Relaxed structures: YSc2In2N5

The amount of Ti in YSc2In2N5 was varied, by putting it in place of one Sc atom (site 2 of 2) in cells of 50 and 20 atoms. In each cell the atoms and the lattice relaxed.

YSc2In2N5 (I4mm), relaxed in PBEsol (VASP):
{"group": "I4mm", "cell": {"a": 3.278, "c": 23.172}, "sites": [["In", "2a", 0, 0, 0.1995], ["In", "2a", 0, 0, 0.3965], ["N", "2a", 0, 0, 0.1018], ["N", "2a", 0, 0, 0.2989], ["N", "2a", 0, 0, 0.5062], ["N", "2a", 0, 0, 0.7011], ["N", "2a", 0, 0, 0.8961], ["Sc", "2a", 0, 0, 0.6027], ["Sc", "2a", 0, 0, 0.7972], ["Y", "2a", 0, 0, 0.0001]]}

Ti substituting for Sc (site 2 of 2) in YSc2In2N5 (I4mm), 10% Ti, relaxed in PBEsol (VASP):
50
Lattice="-6.5456 3.2728 0 3.2728 6.5456 0.0001 -4.9093 -1.6365 -11.5792" pbc="T T T"
In -3.266 -0.009 -9.19
N -4.897 1.629 -9.181
In -6.549 3.267 -9.191
In -3.269 3.271 -9.155
N -8.173 4.916 -9.181
N -4.911 4.898 -9.18
N -1.642 4.912 -9.181
In -6.535 6.547 -9.19
In -3.273 6.55 -9.19
N -8.179 1.634 -9.141
N -3.199 -0.069 -6.93
Sc -1.663 1.564 -6.895
Sc -4.977 1.664 -6.895
N -6.609 3.201 -6.93
N -3.269 3.271 -6.917
Sc -1.562 4.877 -6.894
Sc -4.876 4.978 -6.895
N -6.475 6.614 -6.93
N -3.339 6.611 -6.93
Ti -4.906 8.18 -6.798
N -4.906 8.18 -4.81
N -4.918 1.632 -4.678
N -1.631 1.623 -4.678
N -4.908 4.919 -4.678
N -1.621 4.91 -4.678
In -3.286 0.014 -4.626
In -6.526 3.288 -4.626
In -3.269 3.271 -4.642
In -0.013 3.254 -4.626
In -3.253 6.528 -4.626
Sc -4.911 1.641 -2.379
Sc -1.639 1.629 -2.379
N -6.549 3.262 -2.379
N -3.269 3.271 -2.376
N 0.01 3.28 -2.379
Sc -4.9 4.913 -2.379
Sc -1.628 4.901 -2.379
N -3.278 6.55 -2.379
N 0.012 6.537 -2.379
Sc -4.906 8.18 -2.353
N -1.633 1.636 -0.167
N -4.906 4.906 -0.167
N -1.635 4.907 -0.167
N 1.64 4.907 -0.199
N -1.631 8.18 -0.168
Y -6.543 3.271 -0.011
Y -3.269 3.271 -0.008
Y 0.005 3.271 -0.011
Y -3.269 6.545 -0.011
Y 0.003 6.543 -0.011

Ti substituting for Sc (site 2 of 2) in YSc2In2N5 (I4mm), 25% Ti, spin-polarized, relaxed in PBEsol (VASP) (doubtful):
20
Lattice="3.2744 3.2809 -0.0039 3.2761 -3.2826 0.0059 -1.6407 -1.623 -11.5042" pbc="T T T"
Y 1.619 -1.614 -11.493
Y 4.894 -1.615 -11.482
In 3.265 -3.252 -9.098
N 1.62 -1.611 -9.087
In 3.248 0.03 -9.121
N 1.621 1.637 -8.993
N 3.391 -0.065 -6.855
N 3.138 -3.338 -6.843
Sc 1.616 -1.652 -6.822
Ti 4.886 -1.426 -6.807
N 1.623 1.62 -4.748
In 3.267 -3.265 -4.567
N 1.62 -1.621 -4.61
In 3.25 0.017 -4.577
N 3.26 -3.276 -2.321
Sc 1.623 -1.635 -2.338
Sc 4.896 -1.633 -2.32
N 3.266 0.001 -2.34
N 1.62 -1.629 -0.093
N 4.899 -1.631 -0.136

Ti substituting for Sc (site 2 of 2) in YSc2In2N5 (I4mm), 25% Ti, spin-polarized, relaxed in r2SCAN (VASP):
20
Lattice="3.2966 3.2993 -0.002 3.2965 -3.2992 0.0007 -1.6462 -1.6448 -11.5465" pbc="T T T"
Y 1.636 -1.638 -11.532
Y 4.933 -1.637 -11.521
In 3.293 -3.283 -9.112
N 1.635 -1.636 -9.126
In 3.275 0.017 -9.134
N 4.934 -1.657 -9.031
N 3.196 -3.346 -6.87
Sc 1.633 -1.66 -6.851
N 3.369 -0.052 -6.882
Ti 4.926 -1.49 -6.827
N 1.634 1.636 -4.756
In 3.289 -3.285 -4.604
N 1.633 -1.636 -4.623
In 3.273 0.015 -4.614
Sc 1.633 -1.643 -2.367
N 3.285 0.005 -2.366
N 3.277 -3.293 -2.349
Sc 4.929 -1.638 -2.341
N 1.634 -1.642 -0.075
N 4.932 -1.644 -0.137
